Relaxed structures: Ti4Hf4CN7

Hydrostatic pressure was applied to Ti4Hf4CN7. The atoms and the lattice relaxed at each pressure.

Ti4Hf4CN7 (Amm2), relaxed in PBEsol (VASP):
{"group": "Amm2", "cell": {"a": 4.377, "b": 8.765, "c": 8.767}, "sites": [["C", "2a", 0, 0, 0.2454], ["Hf", "2a", 0, 0, 0.4965], ["Hf", "2b", 0.5, 0, 0.7537], ["Hf", "4e", 0.5, 0.2465, 0.0006], ["N", "2a", 0, 0, 0.7526], ["N", "2b", 0.5, 0, 0.0023], ["N", "2b", 0.5, 0, 0.4998], ["N", "4d", 0, 0.2474, 0.9996], ["N", "4e", 0.5, 0.2484, 0.2501], ["Ti", "2a", 0, 0, 0.0054], ["Ti", "2b", 0.5, 0, 0.2461], ["Ti", "4d", 0, 0.2399, 0.2487]]}

Ti4Hf4CN7 (Amm2), at 5 GPa, relaxed in PBEsol (VASP):
{"group": "Amm2", "cell": {"a": 4.353, "b": 8.713, "c": 8.715}, "sites": [["C", "2a", 0, 0, 0.2453], ["Hf", "2a", 0, 0, 0.4966], ["Hf", "2b", 0.5, 0, 0.7536], ["Hf", "4e", 0.5, 0.2467, 0.0006], ["N", "2a", 0, 0, 0.7529], ["N", "2b", 0.5, 0, 0.0026], ["N", "2b", 0.5, 0, 0.4993], ["N", "4d", 0, 0.247, 0.9996], ["N", "4e", 0.5, 0.2481, 0.2502], ["Ti", "2a", 0, 0, 0.0051], ["Ti", "2b", 0.5, 0, 0.2463], ["Ti", "4d", 0, 0.2405, 0.2488]]}

Ti4Hf4CN7 (Amm2), at 10 GPa, relaxed in PBEsol (VASP):
{"group": "Amm2", "cell": {"a": 4.331, "b": 8.666, "c": 8.668}, "sites": [["C", "2a", 0, 0, 0.2451], ["Hf", "2a", 0, 0, 0.4967], ["Hf", "2b", 0.5, 0, 0.7536], ["Hf", "4e", 0.5, 0.2468, 0.0006], ["N", "2a", 0, 0, 0.7532], ["N", "2b", 0.5, 0, 0.0029], ["N", "2b", 0.5, 0, 0.4989], ["N", "4d", 0, 0.2468, 0.9995], ["N", "4e", 0.5, 0.2478, 0.2502], ["Ti", "2a", 0, 0, 0.0048], ["Ti", "2b", 0.5, 0, 0.2465], ["Ti", "4d", 0, 0.241, 0.2488]]}

Ti4Hf4CN7 (Amm2), at 20 GPa, relaxed in PBEsol (VASP):
{"group": "Amm2", "cell": {"a": 4.291, "b": 8.58, "c": 8.582}, "sites": [["C", "2a", 0, 0, 0.2448], ["Hf", "2a", 0, 0, 0.4969], ["Hf", "2b", 0.5, 0, 0.7534], ["Hf", "4e", 0.5, 0.247, 0.0005], ["N", "2a", 0, 0, 0.7537], ["N", "2b", 0.5, 0, 0.0034], ["N", "2b", 0.5, 0, 0.4983], ["N", "4d", 0, 0.2463, 0.9994], ["N", "4e", 0.5, 0.2472, 0.2502], ["Ti", "2a", 0, 0, 0.0044], ["Ti", "2b", 0.5, 0, 0.2468], ["Ti", "4d", 0, 0.2419, 0.2489]]}
